Relaxed structures: Ba2La2ZnW2O12

In Ba2La2ZnW2O12, one W atom in 4 was replaced by V, Nb or Ta. All runs used one cell of 38 atoms, in which the atoms and the lattice relaxed.

Ba2La2ZnW2O12 (R-3), relaxed in r2SCAN+rVV10:
{"group": "R-3", "cell": {"a": 5.676, "c": 27.264}, "sites": [["Ba", "6c", 0, 0, 0.1333], ["La", "6c", 0, 0, 0.2928], ["O", "18f", 0.0067, 0.4678, 0.118], ["O", "18f", 0.0273, 0.449, 0.2948], ["W", "6c", 0, 0, 0.4189], ["Zn", "3a", 0, 0, 0]]}

Nb substituting for W in Ba2La2ZnW2O12 (R-3), 1 in 4, spin-polarized, relaxed in r2SCAN:
38
Lattice="2.8518 4.9394 0 2.8518 -4.9394 0 0 -3.293 -18.3405" pbc="T T T"
Zn 2.852 1.646 -18.335
O 2.485 -6.462 -17.261
O 4.354 -4.496 -17.261
O 1.716 -3.861 -17.261
La 2.852 -1.646 -17.259
W 2.852 -4.939 -15.986
O 3.059 -3.337 -15.102
O 1.284 -0.98 -15.102
O 4.213 -0.622 -15.102
Ba 2.852 1.646 -14.651
Ba 2.852 -1.646 -12.823
O 2.635 -6.542 -12.41
O 4.348 -4.326 -12.41
O 1.572 -3.95 -12.41
W 2.852 -4.939 -11.516
La 2.852 1.646 -10.283
O 3.228 -3.43 -10.241
O 1.119 -1.081 -10.241
O 4.208 -0.428 -10.241
Zn 2.852 -1.646 -9.169
La 2.852 -4.939 -8.068
O 1.493 -2.874 -8.14
O 4.594 -2.21 -8.14
O 2.469 0.144 -8.14
W 2.852 1.646 -6.848
O 4.132 0.656 -5.964
O 1.354 1.033 -5.964
O 3.069 3.25 -5.964
Ba 2.852 -1.646 -5.464
Ba 2.852 -4.939 -3.701
O 1.557 -2.654 -3.223
O 4.372 -2.263 -3.223
O 2.626 -0.022 -3.223
Nb 2.852 1.646 -2.393
La 2.852 -1.646 -1.18
O 3.996 0.55 -0.98
O 1.33 1.204 -0.98
O 3.229 3.186 -0.98

Nb substituting for W in Ba2La2ZnW2O12 (R-3), 1 in 4, spin-polarized, relaxed in PBEsol:
38
Lattice="2.8386 4.9167 0 2.8386 -4.9167 0 0 -3.2778 -18.1343" pbc="T T T"
Zn 0 -3.278 -18.132
O 2.453 -6.43 -17.072
O 4.342 -4.494 -17.072
O 1.721 -3.826 -17.072
La 2.839 -1.639 -17.059
W 2.839 -4.917 -15.806
O 3.064 -3.312 -14.92
O 1.277 -0.997 -14.92
O 4.175 -0.608 -14.92
Ba 2.839 1.639 -14.49
Ba 2.839 -1.639 -12.688
O 2.606 -6.523 -12.284
O 4.346 -4.315 -12.284
O 1.564 -3.912 -12.284
W 2.839 -4.917 -11.393
La 2.839 1.639 -10.176
O 3.231 -3.417 -10.119
O 1.103 -1.09 -10.119
O 4.182 -0.41 -10.119
Zn 2.839 -1.639 -9.065
O 1.492 -2.878 -8.056
O 4.585 -2.186 -8.056
O 2.439 0.147 -8.056
La 2.839 -4.917 -7.968
W 2.839 1.639 -6.764
O 4.114 0.633 -5.884
O 1.33 1.038 -5.884
O 3.072 3.246 -5.884
Ba 2.839 -1.639 -5.386
Ba 2.839 -4.917 -3.649
O 1.568 -2.654 -3.195
O 4.354 -2.232 -3.195
O 2.595 -0.03 -3.195
Nb 2.839 1.639 -2.359
La 2.839 -1.639 -1.179
O 3.959 0.528 -0.972
O 1.316 1.225 -0.972
O 3.241 3.165 -0.972

Nb substituting for W in Ba2La2ZnW2O12 (R-3), 1 in 4, spin-polarized, relaxed in r2SCAN+rVV10:
38
Lattice="2.8407 4.9203 0 2.8407 -4.9203 0 0 -3.2802 -18.2111" pbc="T T T"
Zn 2.841 1.64 -18.204
O 2.488 -6.442 -17.133
O 4.335 -4.464 -17.133
O 1.699 -3.854 -17.133
La 2.841 -1.64 -17.129
W 2.841 -4.92 -15.86
O 3.033 -3.316 -14.98
O 1.293 -0.969 -14.98
O 4.196 -0.635 -14.98
Ba 2.841 1.64 -14.557
Ba 2.841 -1.64 -12.725
O 2.638 -6.525 -12.338
O 4.332 -4.293 -12.338
O 1.552 -3.942 -12.338
W 2.841 -4.92 -11.449
O 3.206 -3.413 -10.173
O 1.123 -1.07 -10.173
O 4.193 -0.438 -10.173
La 2.841 1.64 -10.217
Zn 2.841 -1.64 -9.105
O 1.486 -2.851 -8.076
O 4.567 -2.208 -8.076
O 2.469 0.139 -8.076
La 2.841 -4.92 -8.004
W 2.841 1.64 -6.785
O 4.13 0.662 -5.905
O 1.349 1.012 -5.905
O 3.043 3.246 -5.905
Ba 2.841 -1.64 -5.441
Ba 2.841 -4.92 -3.666
O 1.551 -2.627 -3.216
O 4.34 -2.263 -3.216
O 2.631 -0.03 -3.216
Nb 2.841 1.64 -2.392
La 2.841 -1.64 -1.176
O 3.992 0.559 -0.98
O 1.329 1.184 -0.98
O 3.201 3.177 -0.98

Ta substituting for W in Ba2La2ZnW2O12 (R-3), 1 in 4, spin-polarized, relaxed in r2SCAN:
38
Lattice="2.8526 4.9409 0 2.8526 -4.9409 0 0 -3.2939 -18.34" pbc="T T T"
Zn 2.853 1.647 -18.332
O 2.482 -6.464 -17.261
O 4.357 -4.5 -17.261
O 1.719 -3.858 -17.261
La 2.853 -1.647 -17.241
W 2.853 -4.941 -15.991
O 3.061 -3.339 -15.104
O 1.283 -0.981 -15.104
O 4.214 -0.621 -15.104
Ba 2.853 1.647 -14.646
Ba 2.853 -1.647 -12.819
O 2.637 -6.544 -12.413
O 4.349 -4.326 -12.413
O 1.572 -3.952 -12.413
W 2.853 -4.941 -11.518
La 2.853 1.647 -10.281
O 3.227 -3.431 -10.243
O 1.12 -1.079 -10.243
O 4.21 -0.431 -10.243
Zn 2.853 -1.647 -9.166
La 2.853 -4.941 -8.069
O 1.491 -2.876 -8.147
O 4.598 -2.211 -8.147
O 2.469 0.147 -8.147
W 2.853 1.647 -6.848
O 4.133 0.656 -5.97
O 1.354 1.034 -5.97
O 3.071 3.251 -5.97
Ba 2.853 -1.647 -5.44
Ba 2.853 -4.941 -3.703
O 1.557 -2.659 -3.219
O 4.377 -2.263 -3.219
O 2.624 -0.019 -3.219
Ta 2.853 1.647 -2.352
La 2.853 -1.647 -1.196
O 3.993 0.547 -0.985
O 1.33 1.209 -0.985
O 3.235 3.185 -0.985

Ta substituting for W in Ba2La2ZnW2O12 (R-3), 1 in 4, spin-polarized, relaxed in PBEsol:
38
Lattice="2.8393 4.9179 0 2.8393 -4.9179 0 0 -3.2786 -18.1434" pbc="T T T"
Zn 2.839 1.639 -18.138
O 2.451 -6.432 -17.079
O 4.345 -4.498 -17.079
O 1.723 -3.824 -17.079
La 2.839 -1.639 -17.048
W 2.839 -4.918 -15.817
O 3.065 -3.312 -14.928
O 1.278 -0.998 -14.928
O 4.175 -0.607 -14.928
Ba 2.839 1.639 -14.494
Ba 2.839 -1.639 -12.692
O 2.607 -6.524 -12.292
O 4.347 -4.316 -12.292
O 1.565 -3.913 -12.292
W 2.839 -4.918 -11.4
La 2.839 1.639 -10.182
O 3.231 -3.417 -10.127
O 1.104 -1.089 -10.127
O 4.183 -0.412 -10.127
Zn 2.839 -1.639 -9.069
O 1.491 -2.881 -8.068
O 4.589 -2.186 -8.068
O 2.439 0.149 -8.068
La 2.839 -4.918 -7.973
W 2.839 1.639 -6.772
O 4.114 0.632 -5.895
O 1.33 1.039 -5.895
O 3.075 3.247 -5.895
Ba 2.839 -1.639 -5.371
Ba 2.839 -4.918 -3.656
O 1.569 -2.658 -3.195
O 4.356 -2.23 -3.195
O 2.592 -0.03 -3.195
Ta 2.839 1.639 -2.327
La 2.839 -1.639 -1.189
O 3.959 0.528 -0.972
O 1.317 1.226 -0.972
O 3.242 3.165 -0.972

Ta substituting for W in Ba2La2ZnW2O12 (R-3), 1 in 4, spin-polarized, relaxed in r2SCAN+rVV10:
38
Lattice="2.8414 4.9214 0 2.8414 -4.9214 0 0 -3.281 -18.2114" pbc="T T T"
Zn 2.841 1.64 -18.202
O 2.484 -6.444 -17.134
O 4.338 -4.469 -17.134
O 1.701 -3.851 -17.134
La 2.841 -1.64 -17.113
W 2.841 -4.921 -15.865
O 3.035 -3.317 -14.982
O 1.292 -0.97 -14.982
O 4.196 -0.634 -14.982
Ba 2.841 1.64 -14.554
Ba 2.841 -1.64 -12.723
O 2.639 -6.527 -12.341
O 4.333 -4.294 -12.341
O 1.552 -3.944 -12.341
W 2.841 -4.921 -11.451
O 3.205 -3.413 -10.177
O 1.125 -1.069 -10.177
O 4.194 -0.44 -10.177
La 2.841 1.64 -10.217
Zn 2.841 -1.64 -9.103
O 1.485 -2.853 -8.084
O 4.57 -2.209 -8.084
O 2.469 0.141 -8.084
La 2.841 -4.921 -8.004
W 2.841 1.64 -6.787
O 4.131 0.661 -5.912
O 1.348 1.013 -5.912
O 3.045 3.247 -5.912
Ba 2.841 -1.64 -5.419
Ba 2.841 -4.921 -3.665
O 1.55 -2.632 -3.213
O 4.345 -2.263 -3.213
O 2.629 -0.027 -3.213
Ta 2.841 1.64 -2.351
La 2.841 -1.64 -1.191
O 3.989 0.555 -0.984
O 1.328 1.189 -0.984
O 3.208 3.177 -0.984
